Relaxed structures: ZnSnP2

Biaxial strain was applied to ZnSnP2 in the (100) plane. Positive strain is tensile. The atoms and the rest of the lattice relaxed, so that the only stress is the imposed one.

ZnSnP2 (I-42d), +0.8% biaxial strain in the (100) plane, relaxed in PBEsol (VASP):
{"group": "I2_12_12_1", "cell": {"a": 5.577, "b": 5.668, "c": 11.372}, "sites": [["P", "4a", 0.2252, 0.5, 0.75], ["P", "4b", 0.25, 0.0231, 0.5], ["Sn", "4c", 0, 0.25, 0.1252], ["Zn", "4c", 0, 0.25, 0.6248]]}

ZnSnP2 (I-42d), +1.6% biaxial strain in the (100) plane, relaxed in PBEsol (VASP):
{"group": "I2_12_12_1", "cell": {"a": 5.531, "b": 5.713, "c": 11.463}, "sites": [["P", "4a", 0.2245, 0.5, 0.75], ["P", "4b", 0.25, 0.0222, 0.5], ["Sn", "4c", 0, 0.25, 0.1254], ["Zn", "4c", 0, 0.25, 0.6246]]}

ZnSnP2 (I-42d), +2.4% biaxial strain in the (100) plane, relaxed in PBEsol (VASP):
{"group": "I2_12_12_1", "cell": {"a": 5.484, "b": 5.758, "c": 11.553}, "sites": [["P", "4a", 0.2237, 0.5, 0.75], ["P", "4b", 0.25, 0.0213, 0.5], ["Sn", "4c", 0, 0.25, 0.1255], ["Zn", "4c", 0, 0.25, 0.6244]]}

ZnSnP2 (I-42d), +2.4% biaxial strain in the (100) plane, other dimensions held, relaxed in PBEsol (VASP):
{"group": "I2_12_12_1", "cell": {"a": 5.623, "b": 5.758, "c": 11.553}, "sites": [["P", "4a", 0.2263, 0.5, 0.75], ["P", "4b", 0.25, 0.0214, 0.5], ["Sn", "4c", 0, 0.25, 0.1252], ["Zn", "4c", 0, 0.25, 0.6248]]}
